Relaxed structures: NaNbO3

Biaxial strain was applied to NaNbO3 in the (110) plane. Positive strain is tensile. The atoms and the rest of the lattice relaxed, so that the only stress is the imposed one.

NaNbO3 (P4/mbm), -1% biaxial strain in the (110) plane, relaxed in PBE (VASP):
{"group": "Cmmm", "cell": {"a": 7.751, "b": 7.84, "c": 3.943}, "sites": [["Na", "2c", 0, 0.5, 0.5], ["Na", "2d", 0, 0, 0.5], ["Nb", "4e", 0.25, 0.25, 0], ["O", "4f", 0.25, 0.25, 0.5], ["O", "4g", 0.1992, 0.5, 0], ["O", "4i", 0, 0.1983, 0]]}

NaNbO3 (P4/mbm), +1% biaxial strain in the (110) plane, relaxed in PBE (VASP):
{"group": "Cmmm", "cell": {"a": 7.82, "b": 7.907, "c": 4.022}, "sites": [["Na", "2c", 0, 0.5, 0.5], ["Na", "2d", 0, 0, 0.5], ["Nb", "4e", 0.25, 0.25, 0], ["O", "4f", 0.25, 0.25, 0.5], ["O", "4g", 0.2061, 0, 0], ["O", "4i", 0, 0.2946, 0]]}

NaNbO3 (P4/mbm), +2% biaxial strain in the (110) plane, relaxed in PBE (VASP):
{"group": "Cmmm", "cell": {"a": 7.812, "b": 7.985, "c": 4.062}, "sites": [["Na", "2c", 0, 0.5, 0.5], ["Na", "2d", 0, 0, 0.5], ["Nb", "4e", 0.25, 0.25, 0], ["O", "4f", 0.25, 0.25, 0.5], ["O", "4g", 0.2101, 0, 0], ["O", "4i", 0, 0.291, 0]]}

NaNbO3 (P4/mbm), +2% biaxial strain in the (110) plane, other dimensions held, relaxed in PBE (VASP):
{"group": "Cmmm", "cell": {"a": 7.829, "b": 7.985, "c": 4.062}, "sites": [["Na", "2c", 0, 0.5, 0.5], ["Na", "2d", 0, 0, 0.5], ["Nb", "4e", 0.25, 0.25, 0], ["O", "4f", 0.25, 0.25, 0.5], ["O", "4g", 0.211, 0, 0], ["O", "4i", 0, 0.29, 0]]}
